Computed properties of BaCa3Zn2N2Sb2 (Pm)

This crystal was derived from Sr2ZnNSb (P21/m) by replacing Sr by Ca, then replacing 25% of the Ca by Ba in an ordered pattern.

VASP relaxed the cell in HSE06, with PBE PAW potentials (N, Ca_sv, Zn, Sb_GW, Ba_sv_GW), a 520 eV cutoff, Gaussian smearing of 0.02 eV, 25% exact exchange screened at 0.2 1/Å, and energies, forces and stresses corrected to twice the k-points along each axis by r2SCAN's change. A copy was also relaxed with r2SCAN (VASP).

Computing times, on virtual CPUs of a shared Intel Xeon server
Method | k-points | One run
HSE06 (VASP) | 3×4×2 | 8.3 min on 16 CPUs
r2SCAN (VASP) | 4×6×3 | 3.7 min on 6 CPUs
SCAN (VASP) | 4×6×3 | 12 min on 2 CPUs
mTASK (VASP) | 4×6×3 | 44 min on 2 CPUs
r2SCANh (VASP) | 2×4×2 | 5.2 min on 12 CPUs
One run is the wall time to compute the 10-atom cell from scratch, at fixed geometry with those k-points, plus any analysis of its bands, orbitals and charges, which differs between methods. Semilocal runs correct the energies, forces and stresses of HSE06 (VASP) for a coarse k-mesh, and a single run's time leaves them out.

Spin-orbit coupling is left out of the properties listed below, though the crystal holds Sb. The HSE06 k-mesh is coarse, which can put its gap about 0.05 eV off.

The crystal is monoclinic (Pm). Its primitive cell in JSON:
{"lattice_angstrom": [[0.0, -2.1988, 6.7254], [4.1165, 0.0, 0.0], [0.0, 8.598, 0.0256]], "species": ["N", "N", "Zn", "Zn", "Ba", "Ca", "Ca", "Ca", "Sb", "Sb"], "fractional": [[0.8356, 0.75, 0.8294], [0.1611, 0.25, 0.1473], [0.554, 0.75, 0.7794], [0.4466, 0.25, 0.2082], [0.1937, 0.75, 0.3733], [0.8093, 0.25, 0.644], [0.173, 0.75, 0.9629], [0.8227, 0.25, 0.0312], [0.682, 0.75, 0.2974], [0.3219, 0.25, 0.7269]]}

Property | HSE06 | r2SCAN
Band gap (eV) | 0.85 | 0.50
Formation energy (eV/atom) | −0.807 | −0.923
Volume per atom (Å³) | 23.83 | 23.75

In HSE06 the gap is indirect. PBEsol in the program Quantum ESPRESSO disagrees on the band gap, giving 0.15 eV. mTASK in the program VASP disagrees on the band gap, giving 1.17 eV.

At 0 K, the machine-learned potential MACE-MPA-0 finds no imaginary vibration in a supercell of 20 atoms. Its HSE06 energy of mixing from Ca2ZnNSb and Ba2ZnNSb in the P21/m structure is +10 meV/atom.